RbVI3 (P63/mmc)

This crystal was built from CsVI3 (P63/mmc) by replacing Cs by Rb.

Structure relaxed by HSE06 in our DFT code. Relaxed separately: r2SCAN (our DFT code) and LDA+U (VASP; U = 3.25 eV on V d).

Computing times, on virtual CPUs of a shared AMD EPYC server
Method | k-points | One run
HSE06 (our DFT code) | 4×4×4 | 50 s on 8 CPUs
r2SCAN (our DFT code) | 4×4×4 | 50 s on 2 CPUs
LDA+U (VASP) | 4×4×4 | not given
SCAN+rVV10 (VASP) | 4×4×4 | not given
r2SCAN (our DFT code, second run) | 4×4×4 | 62 s on 1 CPU
B3LYP (our DFT code) | 3×3×3 | 66 s on 4 CPUs
PBEsol+DMFT (w2dynamics) | 6×6×6 | not given
One run is the wall time to compute the 10-atom cell from scratch, at fixed geometry with those k-points, plus any analysis of its bands, orbitals and charges, which differs between methods. Semilocal runs correct the energies, forces and stresses of B3LYP (our DFT code) for a coarse k-mesh, and a single run's time leaves them out. DMFT's k-points and times are for primitive cells, which can have fewer atoms, and one run covers its bands and all the iterations of its loop.

Spin-orbit coupling is left out of the properties listed below, though the crystal holds I. The formation energy's elemental references include the I2 molecule. Bulk RbVI3 was computed with parallel spins. At its relaxed geometry under PBEsol, the lower of two antiparallel starts ends about 130 meV per magnetic atom lower, so the moment, gap and stability given are not the ground state's.

Property | HSE06 | r2SCAN | LDA+U
Band gap (eV) | 3.35 | 1.61 | 1.90
Formation energy (eV/atom) | −1.413 | −1.338 | n/a
Spin moment per atom (μB) | 0.60 | 0.60 | 0.60
Volume per atom (Å³) | 40.12 | 39.27 | 35.32

Local-orbital PBEsol in the program SIESTA disagrees on the band gap, giving 0.25 eV. PBEsol in our DFT code disagrees on the band gap, giving 0.30 eV. Dynamical mean-field theory (PBEsol+DMFT in w2dynamics; U = 5.8 eV and J = 0.64 eV on V d; a static U of 3 eV on I p) describes the paramagnet at 600 K. Such results depend on U and J, and a gap is typically 0.6 eV off. The paramagnet is an insulator, whose states are 86% V d just below the gap and 83% just above. It has a gap of about 2.5 eV and unscreened d moments of up to 3.0 μB.

At 0 K, HSE06 finds a vibration that is very soft or unstable.

The crystal is hexagonal (P63/mmc). Its primitive cell in JSON:
{"lattice_angstrom": [[8.1453, 0.0, 0.0], [-4.0726, 7.054, 0.0], [0.0, 0.0, 6.9828]], "species": ["V", "V", "I", "I", "I", "I", "I", "I", "Rb", "Rb"], "fractional": [[0.0, 0.0, 0.0], [0.0, 0.0, 0.5], [0.8392, 0.6783, 0.25], [0.1608, 0.3217, 0.75], [0.1608, 0.8392, 0.75], [0.8392, 0.1608, 0.25], [0.3217, 0.1608, 0.25], [0.6783, 0.8392, 0.75], [0.3333, 0.6667, 0.25], [0.6667, 0.3333, 0.75]]}